Relaxed structures: HfZrSnS6

In HfZrSnS6, every Hf atom was replaced by Si, Ge or Nb. Each began in the structure of HfZrSnS6, and the atoms and the lattice relaxed within its symmetry.

GeZrSnS6 (P3m1), held on the lattice of HfZrSnS6, relaxed in PBE (VASP):
{"group": "P3m1", "cell": {"a": 4.474, "c": 11.33}, "sites": [["Ge", "1c", "2/3", "1/3", 0.6857], ["S", "1a", 0, 0, 0.3051], ["S", "1a", 0, 0, 0.6411], ["S", "1b", "1/3", "2/3", 0.1174], ["S", "1b", "1/3", "2/3", 0.5878], ["S", "1c", "2/3", "1/3", 0.4164], ["S", "1c", "2/3", "1/3", 0.8896], ["Sn", "1a", 0, 0, 0.0125], ["Zr", "1b", "1/3", "2/3", 0.3444]]}
